MnFeSb2O6 (Cm)

This crystal was built from MnFeAs2O6 (Cm; itself made from BiFeO3 by substitution) by replacing As by Sb.

Structure relaxed by PBE in the program Quantum ESPRESSO. Also run on that structure: PBEsol+U (VASP; U = 4 eV on Mn d, U = 5.3 eV on Fe d) and LAK (VASP). Relaxed separately: the machine-learned potential MACE-MPA-0.

Computing times, on virtual CPUs of a shared server
Method | k-points | One run
PBE (Quantum ESPRESSO) | 8×8×4 | 3.2 min on 16 CPUs
PBEsol+U (VASP) | 8×8×4 | not given
LAK (VASP) | 8×8×4 | not given
MACE-MPA-0 | n/a | under 1 s on 1 CPU
One run is the wall time to compute the 10-atom cell from scratch, at fixed geometry with those k-points, plus any analysis of its bands, orbitals and charges, which differs between methods.

A machine-learned potential finds that this structure, once disturbed, distorts and gains at least 9 meV per atom. The density of states is a broadened average over interpolated bands, and can be 20% or more from the value at the Fermi level itself. PBE often misses the gap of magnetic compounds like this one. The formation energy's elemental references include antiferromagnetic fcc Mn. The spins were started parallel, and another order may lie lower.

data_MnFeSb2O6
_symmetry_space_group_name_H-M 'Cm'
_symmetry_Int_Tables_number 8
_cell_length_a 5.755
_cell_length_b 5.633
_cell_length_c 8.392
_cell_angle_alpha 90
_cell_angle_beta 93.32
_cell_angle_gamma 90
loop_
_atom_site_label
_atom_site_fract_x
_atom_site_fract_y
_atom_site_fract_z
O1 0.3457 0.237 0.4439
O2 0.1033 0 0.225
O3 0.3226 0.2336 0.9475
O4 0.1009 0 0.6919
Mn1 0.0696 0 0.4706
Fe1 0.0303 0 0.9951
Sb1 0.4638 0 0.2789
Sb2 0.4412 0 0.783

Property | Method and value
Formation energy (eV/atom) | PBE gives −1.273
Spin moment per atom (μB) | PBE gives 0.84, PBEsol+U gives 0.89, LAK gives 0.86
Volume per atom (Å³) | PBE gives 13.58, MACE-MPA-0 gives 13.91
Density of states at E_F (states/eV per atom) | PBE gives 0.33, PBEsol+U gives 0.18, LAK gives 0.24

It has no band gap in PBE, and the states at the Fermi level are mainly Fe d.

At 0 K, MACE-MPA-0 finds almost no stiffness against one strain.